Relaxed structures: BaAg2TiF8

Hydrostatic pressure was applied to BaAg2TiF8. The atoms and the lattice relaxed at each pressure.

BaAg2TiF8 (P2/m), relaxed in LDA (GPAW):
{"group": "P2/m", "cell": {"a": 4.43, "b": 7.462, "c": 5.292, "beta": 97.52}, "sites": [["Ag", "2i", 0, 0.2526, 0], ["Ba", "1g", 0.5, 0, 0.5], ["F", "2m", 0.035, 0, 0.7573], ["F", "2n", 0.1409, 0.5, 0.2746], ["F", "4o", 0.3706, 0.3159, 0.7013], ["Ti", "1h", 0.5, 0.5, 0.5]]}

BaAg2TiF8 (P2/m), relaxed in optB88-vdW (CP2K):
{"group": "P2/m", "cell": {"a": 4.547, "b": 7.684, "c": 5.575, "beta": 97.43}, "sites": [["Ag", "2i", 0, 0.254, 0], ["Ba", "1g", 0.5, 0, 0.5], ["F", "2m", 0.034, 0, 0.7569], ["F", "2n", 0.145, 0.5, 0.2852], ["F", "4o", 0.371, 0.3178, 0.6931], ["Ti", "1h", 0.5, 0.5, 0.5]]}

BaAg2TiF8 (P2/m), at 2 GPa, relaxed in r2SCAN (our DFT code):
{"group": "P2/m", "cell": {"a": 4.453, "b": 7.591, "c": 5.365, "beta": 99.17}, "sites": [["Ag", "2i", 0, 0.2533, 0], ["Ba", "1g", 0.5, 0, 0.5], ["F", "2m", 0.048, 0, 0.7593], ["F", "2n", 0.129, 0.5, 0.2842], ["F", "4o", 0.3862, 0.3178, 0.7043], ["Ti", "1h", 0.5, 0.5, 0.5]]}

BaAg2TiF8 (P2/m), at 2 GPa, relaxed in PBEsol (our DFT code):
{"group": "P2/m", "cell": {"a": 4.456, "b": 7.51, "c": 5.373, "beta": 97.96}, "sites": [["Ag", "2i", 0, 0.2523, 0], ["Ba", "1g", 0.5, 0, 0.5], ["F", "2m", 0.0348, 0, 0.7549], ["F", "2n", 0.1383, 0.5, 0.2798], ["F", "4o", 0.3764, 0.3159, 0.7006], ["Ti", "1h", 0.5, 0.5, 0.5]]}

BaAg2TiF8 (P2/m), at 2 GPa, relaxed in optB88-vdW (CP2K):
{"group": "P2/m", "cell": {"a": 4.49, "b": 7.655, "c": 5.426, "beta": 99.71}, "sites": [["Ag", "2i", 0, 0.2542, 0], ["Ba", "1g", 0.5, 0, 0.5], ["F", "2m", 0.0518, 0, 0.7615], ["F", "2n", 0.1227, 0.5, 0.2895], ["F", "4o", 0.3916, 0.3179, 0.7062], ["Ti", "1h", 0.5, 0.5, 0.5]]}

BaAg2TiF8 (P2/m), at 4 GPa, relaxed in r2SCAN (our DFT code):
{"group": "P2/m", "cell": {"a": 4.399, "b": 7.585, "c": 5.262, "beta": 101.48}, "sites": [["Ag", "2i", 0, 0.2518, 0], ["Ba", "1g", 0.5, 0, 0.5], ["F", "2m", 0.068, 0, 0.7659], ["F", "2n", 0.1129, 0.5, 0.2823], ["F", "4o", 0.3976, 0.3174, 0.7102], ["Ti", "1h", 0.5, 0.5, 0.5]]}

BaAg2TiF8 (P2/m), at 4 GPa, relaxed in PBEsol (our DFT code):
{"group": "P2/m", "cell": {"a": 4.395, "b": 7.5, "c": 5.263, "beta": 100.63}, "sites": [["Ag", "2i", 0, 0.251, 0], ["Ba", "1g", 0.5, 0, 0.5], ["F", "2m", 0.058, 0, 0.761], ["F", "2n", 0.1175, 0.5, 0.2802], ["F", "4o", 0.3927, 0.3155, 0.7088], ["Ti", "1h", 0.5, 0.5, 0.5]]}

BaAg2TiF8 (P2/m), at 4 GPa, relaxed in optB88-vdW (CP2K):
{"group": "P2/m", "cell": {"a": 4.44, "b": 7.668, "c": 5.306, "beta": 102.16}, "sites": [["Ag", "2i", 0, 0.2521, 0], ["Ba", "1g", 0.5, 0, 0.5], ["F", "2m", 0.0748, 0, 0.7708], ["F", "2n", 0.1103, 0.5, 0.2817], ["F", "4o", 0.3989, 0.3178, 0.7099], ["Ti", "1h", 0.5, 0.5, 0.5]]}

BaAg2TiF8 (P2/m), at 8 GPa, relaxed in r2SCAN (our DFT code):
{"group": "P2/m", "cell": {"a": 4.323, "b": 7.587, "c": 5.106, "beta": 104.75}, "sites": [["Ag", "2i", 0, 0.2485, 0], ["Ba", "1g", 0.5, 0, 0.5], ["F", "2m", 0.0991, 0, 0.7795], ["F", "2n", 0.0924, 0.5, 0.2757], ["F", "4o", 0.4064, 0.3168, 0.7153], ["Ti", "1h", 0.5, 0.5, 0.5]]}

BaAg2TiF8 (P2/m), at 8 GPa, relaxed in PBEsol (our DFT code):
{"group": "P2/m", "cell": {"a": 4.311, "b": 7.498, "c": 5.108, "beta": 104.32}, "sites": [["Ag", "2i", 0, 0.2478, 0], ["Ba", "1g", 0.5, 0, 0.5], ["F", "2m", 0.0915, 0, 0.7744], ["F", "2n", 0.0932, 0.5, 0.275], ["F", "4o", 0.4054, 0.315, 0.7153], ["Ti", "1h", 0.5, 0.5, 0.5]]}

BaAg2TiF8 (P2/m), at 8 GPa, relaxed in LDA (GPAW):
{"group": "P2/m", "cell": {"a": 4.259, "b": 7.448, "c": 4.983, "beta": 105.53}, "sites": [["Ag", "2i", 0, 0.2473, 0], ["Ba", "1g", 0.5, 0, 0.5], ["F", "2m", 0.1048, 0, 0.7849], ["F", "2n", 0.0839, 0.5, 0.2707], ["F", "4o", 0.4065, 0.3147, 0.719], ["Ti", "1h", 0.5, 0.5, 0.5]]}

BaAg2TiF8 (P2/m), at 8 GPa, relaxed in optB88-vdW (CP2K):
{"group": "P2/m", "cell": {"a": 4.373, "b": 7.664, "c": 5.132, "beta": 105.03}, "sites": [["Ag", "2i", 0, 0.249, 0], ["Ba", "1g", 0.5, 0, 0.5], ["F", "2m", 0.1023, 0, 0.7833], ["F", "2n", 0.0927, 0.5, 0.275], ["F", "4o", 0.4056, 0.3172, 0.7155], ["Ti", "1h", 0.5, 0.5, 0.5]]}
